Computed properties of Cs4As3Cl3 (Cm)

This crystal was derived from Cs4P3Cl3 (Cm; itself made from Cs2Se3 by substitution) by replacing P by As.

How was it computed?
The geometry is from PBEsol (VASP, 520 eV cutoff) under symmetry constraints. Single-point runs followed with LAK (VASP).

Computing times, on virtual CPUs of a shared server
Method | k-points | One run
PBEsol (VASP) | 5×5×4 | 3.9 min on 2 CPUs
LAK (VASP) | 5×5×4 | 4.9 min on 4 CPUs
One run is the wall time to compute the 10-atom cell from scratch, at fixed geometry with those k-points, plus any analysis of its bands, orbitals and charges, which differs between methods.

Where are the atoms?
The crystal is monoclinic (Cm). Its primitive cell in extended XYZ format, in Å:
10
Lattice="5.0239 -4.4136 1.0239 5.0239 4.4136 1.0239 1.2775 0 9.3517" pbc="T T T"
As 8.781 -1.356 6.916
As 8.781 1.356 6.916
As 8.801 0 8.77
Cl 6.973 -2.186 2.902
Cl 6.973 2.186 2.902
Cl 3.287 0 7.421
Cs 5.371 0 9.912
Cs 5.951 0 5.304
Cs 1.951 0 4.433
Cs 9.682 0 2.653

What does the calculation predict?
Band gap (eV): PBEsol gives 0.45, LAK gives 0.64
Formation energy (eV/atom): PBEsol gives −1.066
Volume per atom (Å³): PBEsol gives 40.32
Harmonic-mean electron mass (m_e): PBEsol gives 2.772

In PBEsol the gap is nearly direct; the valence edge is mainly As p; the conduction edge is mainly As p. Local-orbital LDA in the program SIESTA disagrees on the volume per atom, giving 35.75 Å³. The machine-learned potential PET-OMat-S has no result, as it relaxes the parent to another structure.